Relaxed structures: Rb2Zn2OS2

In Rb2Zn2OS2, a fraction x of the S atoms was replaced by Se. Every composition used one cell of 7 atoms with 2 of these sites, and the atoms and the lattice relaxed.

Rb2Zn2OS2 (C2/m), relaxed in GAM (VASP):
{"group": "C2/m", "cell": {"a": 12.336, "b": 4.0, "c": 7.777, "beta": 121.32}, "sites": [["O", "2a", 0, 0, 0], ["Rb", "4i", 0.0569, 0.5, 0.317], ["S", "4i", 0.2026, 0, 0.7679], ["Zn", "4i", 0.1755, 0, 0.0675]]}

Rb2Zn2OS2 (C2/m), relaxed in HISS (our DFT code):
{"group": "C2/m", "cell": {"a": 12.006, "b": 3.917, "c": 7.642, "beta": 121.17}, "sites": [["O", "2a", 0, 0, 0], ["Rb", "4i", 0.0553, 0.5, 0.3146], ["S", "4i", 0.2021, 0, 0.7681], ["Zn", "4i", 0.1742, 0, 0.0651]]}

Rb2Zn2OS2 (C2/m), relaxed in LDA (CP2K):
{"group": "C2/m", "cell": {"a": 11.848, "b": 3.844, "c": 7.423, "beta": 121.46}, "sites": [["O", "2a", 0, 0, 0], ["Rb", "4i", 0.0551, 0.5, 0.3152], ["S", "4i", 0.199, 0, 0.761], ["Zn", "4i", 0.1764, 0, 0.0675]]}

Rb2Zn2OSeS (Cm), relaxed in PBEsol (our DFT code):
{"group": "Cm", "cell": {"a": 12.104, "b": 3.966, "c": 7.674, "beta": 121.32}, "sites": [["O", "2a", 0.0021, 0, 0.0054], ["Rb", "2a", 0.0524, 0.5, 0.3059], ["Rb", "2a", 0.4466, 0, 0.6914], ["S", "2a", 0.2976, 0.5, 0.2308], ["Se", "2a", 0.1968, 0, 0.7544], ["Zn", "2a", 0.1758, 0, 0.0711], ["Zn", "2a", 0.3287, 0.5, 0.941]]}

Rb2Zn2OSeS (Cm), relaxed in r2SCAN (our DFT code):
{"group": "Cm", "cell": {"a": 12.186, "b": 4.001, "c": 7.74, "beta": 121.18}, "sites": [["O", "2a", 0.0021, 0, 0.0056], ["Rb", "2a", 0.052, 0.5, 0.3076], ["Rb", "2a", 0.4466, 0, 0.6886], ["S", "2a", 0.296, 0.5, 0.2288], ["Se", "2a", 0.1988, 0, 0.7572], ["Zn", "2a", 0.1746, 0, 0.0707], ["Zn", "2a", 0.3298, 0.5, 0.9414]]}

Rb2Zn2OSeS (Cm), relaxed in GAM (VASP):
{"group": "Cm", "cell": {"a": 12.519, "b": 4.095, "c": 7.924, "beta": 121.24}, "sites": [["O", "2a", 0.0026, 0, 0.0079], ["Rb", "2a", 0.0539, 0.5, 0.3082], ["Rb", "2a", 0.4451, 0, 0.6875], ["S", "2a", 0.2949, 0.5, 0.2267], ["Se", "2a", 0.1989, 0, 0.7563], ["Zn", "2a", 0.1752, 0, 0.0736], ["Zn", "2a", 0.3293, 0.5, 0.9397]]}

Rb2Zn2OSeS (Cm), relaxed in HISS (our DFT code):
{"group": "Cm", "cell": {"a": 12.157, "b": 3.994, "c": 7.754, "beta": 121.1}, "sites": [["O", "2a", 0.0022, 0, 0.0061], ["Rb", "2a", 0.0527, 0.5, 0.3078], ["Rb", "2a", 0.4466, 0, 0.6895], ["S", "2a", 0.2955, 0.5, 0.2267], ["Se", "2a", 0.1989, 0, 0.758], ["Zn", "2a", 0.174, 0, 0.0702], ["Zn", "2a", 0.3302, 0.5, 0.9416]]}

Rb2Zn2OSeS (Cm), relaxed in LDA (CP2K):
{"group": "Cm", "cell": {"a": 12.001, "b": 3.924, "c": 7.513, "beta": 121.44}, "sites": [["O", "2a", 0.0021, 0, 0.0047], ["Rb", "2a", 0.0519, 0.5, 0.3072], ["Rb", "2a", 0.4462, 0, 0.6884], ["S", "2a", 0.299, 0.5, 0.2354], ["Se", "2a", 0.1957, 0, 0.7505], ["Zn", "2a", 0.1766, 0, 0.0736], ["Zn", "2a", 0.3284, 0.5, 0.9401]]}

Rb2Zn2OSe2 (C2/m), relaxed in HSE06 (our DFT code):
{"group": "C2/m", "cell": {"a": 12.383, "b": 4.1, "c": 7.899, "beta": 121.12}, "sites": [["O", "2a", 0, 0, 0], ["Rb", "4i", 0.0511, 0.5, 0.3037], ["Se", "4i", 0.2007, 0, 0.762], ["Zn", "4i", 0.1698, 0, 0.0636]]}

Rb2Zn2OSe2 (C2/m), relaxed in HISS (our DFT code):
{"group": "C2/m", "cell": {"a": 12.318, "b": 4.071, "c": 7.84, "beta": 121.2}, "sites": [["O", "2a", 0, 0, 0], ["Rb", "4i", 0.0513, 0.5, 0.305], ["Se", "4i", 0.2008, 0, 0.762], ["Zn", "4i", 0.1698, 0, 0.0645]]}
